Relaxed structures: Rb2ReBr6

In Rb2ReBr6, a fraction x of the Rb atoms was replaced by K. Every composition used one cell of 9 atoms with 2 of these sites, and the atoms and the lattice relaxed.

Rb2ReBr6 (Fm-3m), spin-polarized, not the ground state, relaxed in PBEsol (VASP):
{"group": "Fm-3m", "cell": {"a": 10.44}, "sites": [["Br", "24e", 0, 0, 0.2399], ["Rb", "8c", 0.25, 0.25, 0.25], ["Re", "4a", 0, 0, 0]]}

Rb2ReBr6 (Fm-3m), spin-polarized, not the ground state, relaxed in LDA (GPAW):
{"group": "Fm-3m", "cell": {"a": 10.141}, "sites": [["Br", "24e", 0, 0, 0.2448], ["Rb", "8c", 0.25, 0.25, 0.25], ["Re", "4a", 0, 0, 0]]}

KRbReBr6 (F-43m), spin-polarized, not the ground state, relaxed in LDA (GPAW):
{"group": "F-43m", "cell": {"a": 10.089}, "sites": [["Br", "24f", 0, 0, 0.2458], ["K", "4d", 0.25, 0.25, 0.75], ["Rb", "4c", 0.25, 0.25, 0.25], ["Re", "4a", 0, 0, 0]]}

KRbReBr6 (F-43m), spin-polarized, not the ground state, relaxed in r2SCAN (GPAW):
{"group": "F-43m", "cell": {"a": 10.51}, "sites": [["Br", "24f", 0, 0, 0.2399], ["K", "4d", 0.25, 0.25, 0.75], ["Rb", "4c", 0.25, 0.25, 0.25], ["Re", "4a", 0, 0, 0]]}

K2ReBr6 (Fm-3m), spin-polarized, not the ground state, unstable to distortion according to a learned potential, relaxed in PBEsol (VASP):
{"group": "Fm-3m", "cell": {"a": 10.323}, "sites": [["Br", "24e", 0, 0, 0.2424], ["K", "8c", 0.25, 0.25, 0.25], ["Re", "4a", 0, 0, 0]]}

K2ReBr6 (Fm-3m), spin-polarized, not the ground state, unstable to distortion according to a learned potential, relaxed in LDA (GPAW):
{"group": "Fm-3m", "cell": {"a": 10.036}, "sites": [["Br", "24e", 0, 0, 0.2468], ["K", "8c", 0.25, 0.25, 0.25], ["Re", "4a", 0, 0, 0]]}

K2ReBr6 (Fm-3m), spin-polarized, not the ground state, unstable to distortion according to a learned potential, relaxed in r2SCAN (GPAW):
{"group": "Fm-3m", "cell": {"a": 10.435}, "sites": [["Br", "24e", 0, 0, 0.2413], ["K", "8c", 0.25, 0.25, 0.25], ["Re", "4a", 0, 0, 0]]}
